Relaxed structures: Cu2ZnGeTe4

In Cu2ZnGeTe4, one Te atom in 16 was replaced by Si or Sn. All runs used one cell of 32 atoms, in which the atoms and the lattice relaxed.

Si substituting for Te in Cu2ZnGeTe4 (I-42m), 1 in 16, relaxed in r2SCAN:
32
Lattice="5.9827 -5.9827 -0.0152 5.9515 5.9515 0 5.952 -0.0005 11.9812" pbc="T T T"
Zn 11.931 -0.028 0.015
Ge 8.942 2.961 0.012
Te 7.496 -4.449 1.529
Te 4.478 -1.463 1.544
Te 10.4 -1.545 1.529
Te 7.414 1.473 1.544
Cu 5.974 -2.978 2.952
Cu 2.959 -0.005 2.971
Cu 8.93 -0.023 2.952
Cu 5.956 2.993 2.971
Te 7.438 -1.486 4.405
Te 4.473 1.479 4.395
Te 10.424 1.479 4.38
Te 7.44 4.463 4.428
Zn 8.954 -3.003 5.971
Ge 5.957 -0.005 6.023
Ge 11.918 -0.015 5.976
Zn 8.941 2.962 6.029
Te 10.44 -1.499 7.583
Te 13.402 1.463 7.583
Te 7.479 1.457 7.65
Te 10.446 4.424 7.65
Cu 11.96 -2.981 8.989
Cu 14.884 -0.057 8.989
Cu 9.066 0.07 9.111
Cu 11.833 2.837 9.111
Si 10.42 1.483 10.303
Te 10.426 -4.474 10.39
Te 7.454 -1.502 10.4
Te 13.431 -1.528 10.457
Zn 11.779 0.124 11.791
Ge 9.086 2.817 11.825

Si substituting for Te in Cu2ZnGeTe4 (I-42m), 1 in 16, relaxed in PBEsol:
32
Lattice="5.9443 -5.9443 -0.0155 5.915 5.915 0 5.9142 0.0007 11.8552" pbc="T T T"
Zn 11.854 -0.024 0.016
Ge 8.886 2.944 0.013
Te 7.443 -4.419 1.522
Te 10.334 -1.528 1.522
Te 4.458 -1.438 1.541
Te 7.353 1.457 1.541
Cu 5.936 -2.954 2.921
Cu 2.935 -0.002 2.941
Cu 8.869 -0.021 2.921
Cu 5.916 2.98 2.941
Te 7.393 -1.478 4.349
Te 4.435 1.48 4.333
Te 10.349 1.481 4.313
Te 7.402 4.428 4.37
Zn 8.895 -2.98 5.907
Ge 11.841 -0.011 5.913
Ge 5.913 0.002 5.968
Zn 8.887 2.942 5.966
Te 10.37 -1.501 7.521
Te 13.331 1.46 7.521
Te 7.445 1.454 7.591
Te 10.376 4.385 7.591
Cu 11.89 -2.962 8.899
Cu 14.792 -0.06 8.899
Cu 8.999 0.044 9.004
Cu 11.786 2.831 9.004
Si 10.364 1.466 10.154
Te 10.368 -4.453 10.264
Te 7.395 -1.48 10.282
Te 13.337 -1.507 10.348
Zn 11.698 0.132 11.671
Ge 9.038 2.792 11.689

Si substituting for Te in Cu2ZnGeTe4 (I-42m), 1 in 16, relaxed in r2SCAN+rVV10:
32
Lattice="5.9512 -5.9512 -0.016 5.9204 5.9204 0 5.9199 0.0005 11.9164" pbc="T T T"
Zn 11.868 -0.027 0.014
Ge 8.895 2.946 0.012
Te 7.455 -4.425 1.521
Te 10.345 -1.535 1.521
Te 4.457 -1.449 1.536
Te 7.37 1.463 1.536
Cu 5.942 -2.96 2.935
Cu 8.88 -0.021 2.935
Cu 2.941 -0.005 2.956
Cu 5.925 2.98 2.956
Te 7.399 -1.478 4.381
Te 4.448 1.473 4.369
Te 10.366 1.475 4.351
Te 7.403 4.438 4.405
Zn 8.907 -2.987 5.936
Ge 11.854 -0.013 5.943
Ge 5.924 -0.003 5.993
Zn 8.895 2.946 5.997
Te 10.383 -1.493 7.543
Te 13.334 1.458 7.543
Te 7.442 1.45 7.612
Te 10.39 4.399 7.612
Cu 11.898 -2.964 8.94
Cu 14.805 -0.057 8.94
Cu 9.015 0.062 9.059
Cu 11.779 2.825 9.059
Si 10.367 1.474 10.24
Te 10.372 -4.451 10.33
Te 7.411 -1.49 10.342
Te 13.358 -1.518 10.404
Zn 11.716 0.124 11.727
Ge 9.041 2.8 11.759

Sn substituting for Te in Cu2ZnGeTe4 (I-42m), 1 in 16, relaxed in r2SCAN:
32
Lattice="6.0335 -6.0335 -0.0258 5.9921 5.9921 0 5.9874 0.0047 12.0161" pbc="T T T"
Zn 11.984 0.001 0.035
Ge 9.02 2.964 0.011
Te 7.51 -4.465 1.565
Te 4.477 -1.484 1.585
Te 10.457 -1.517 1.565
Te 7.476 1.516 1.585
Cu 5.992 -2.988 3
Cu 2.942 0.006 2.98
Cu 8.981 0 3
Cu 5.987 3.05 2.98
Te 7.474 -1.482 4.424
Te 4.496 1.496 4.351
Te 10.485 1.5 4.418
Te 7.478 4.506 4.451
Zn 9.029 -3.037 5.915
Ge 5.97 0.022 6.012
Ge 11.999 -0.015 5.981
Zn 8.991 2.993 6.057
Te 10.545 -1.576 7.557
Te 13.56 1.439 7.557
Te 7.512 1.468 7.659
Te 10.516 4.472 7.659
Cu 8.985 -0.126 8.947
Cu 12.11 2.999 8.947
Cu 12.057 -3.024 9.026
Cu 15.008 -0.072 9.026
Sn 10.557 1.428 10.253
Te 10.493 -4.501 10.406
Te 7.489 -1.496 10.492
Te 13.533 -1.548 10.476
Zn 12.002 -0.018 11.974
Ge 9.084 2.9 11.952

Sn substituting for Te in Cu2ZnGeTe4 (I-42m), 1 in 16, relaxed in PBEsol:
32
Lattice="5.9974 -5.9974 -0.0292 5.9549 5.9549 0 5.9473 0.0076 11.8885" pbc="T T T"
Zn 11.907 0.003 0.034
Ge 8.968 2.942 0.011
Te 7.454 -4.434 1.557
Te 4.451 -1.458 1.584
Te 10.389 -1.499 1.557
Te 7.413 1.504 1.584
Cu 2.913 0.01 2.947
Cu 5.944 3.042 2.947
Cu 5.952 -2.961 2.966
Cu 8.916 0.003 2.966
Te 4.459 1.496 4.28
Te 10.407 1.503 4.348
Te 7.432 -1.477 4.368
Te 7.442 4.468 4.392
Zn 8.975 -3.02 5.843
Ge 11.923 -0.013 5.912
Ge 5.927 0.028 5.956
Zn 8.936 2.973 5.992
Te 10.474 -1.585 7.487
Te 13.495 1.435 7.487
Te 7.483 1.467 7.599
Te 10.443 4.427 7.599
Cu 8.925 -0.15 8.847
Cu 12.06 2.985 8.847
Cu 11.989 -3.008 8.927
Cu 14.918 -0.079 8.927
Sn 10.497 1.413 10.107
Te 10.437 -4.482 10.273
Te 7.429 -1.474 10.381
Te 13.437 -1.528 10.355
Ge 9.032 2.878 11.816
Zn 11.924 -0.014 11.854

Sn substituting for Te in Cu2ZnGeTe4 (I-42m), 1 in 16, relaxed in r2SCAN+rVV10:
32
Lattice="6.0001 -6.0001 -0.027 5.9595 5.9595 0 5.9533 0.0062 11.9504" pbc="T T T"
Zn 11.916 0.003 0.034
Ge 8.972 2.947 0.011
Te 7.465 -4.438 1.557
Te 4.452 -1.47 1.577
Te 10.397 -1.506 1.557
Te 7.429 1.508 1.577
Cu 5.958 -2.968 2.982
Cu 2.921 0.005 2.963
Cu 8.927 0.002 2.982
Cu 5.954 3.039 2.963
Te 4.47 1.489 4.321
Te 7.432 -1.473 4.401
Te 10.423 1.496 4.39
Te 7.439 4.48 4.429
Zn 8.98 -3.021 5.878
Ge 11.931 -0.012 5.948
Ge 5.934 0.026 5.982
Zn 8.941 2.978 6.025
Te 10.486 -1.573 7.515
Te 13.492 1.433 7.515
Te 7.473 1.461 7.621
Te 10.458 4.446 7.621
Cu 8.935 -0.134 8.897
Cu 12.053 2.984 8.897
Cu 11.993 -3.006 8.977
Cu 14.925 -0.074 8.977
Sn 10.502 1.417 10.184
Te 10.436 -4.477 10.344
Te 7.442 -1.482 10.438
Te 13.457 -1.538 10.421
Zn 11.933 -0.013 11.907
Ge 9.041 2.878 11.884
